Relaxed structures: CuAl3

In CuAl3, every Cu atom was replaced by Ti, Rh, Ag or Ir. Each began in the structure of CuAl3, and the atoms and the lattice relaxed within its symmetry.

CuAl3 (Pm-3m), relaxed in SCAN (GPAW):
{"group": "Pm-3m", "cell": {"a": 3.885}, "sites": [["Al", "3c", 0, 0.5, 0.5], ["Cu", "1a", 0, 0, 0]]}

IrAl3 (Pm-3m), relaxed in PBE (CP2K):
{"group": "Pm-3m", "cell": {"a": 3.869}, "sites": [["Al", "3c", 0, 0.5, 0.5], ["Ir", "1a", 0, 0, 0]]}

AgAl3 (Pm-3m), held on the lattice of CuAl3, relaxed in PBE (CP2K):
{"group": "Pm-3m", "cell": {"a": 3.929}, "sites": [["Ag", "1a", 0, 0, 0], ["Al", "3c", 0, 0.5, 0.5]]}
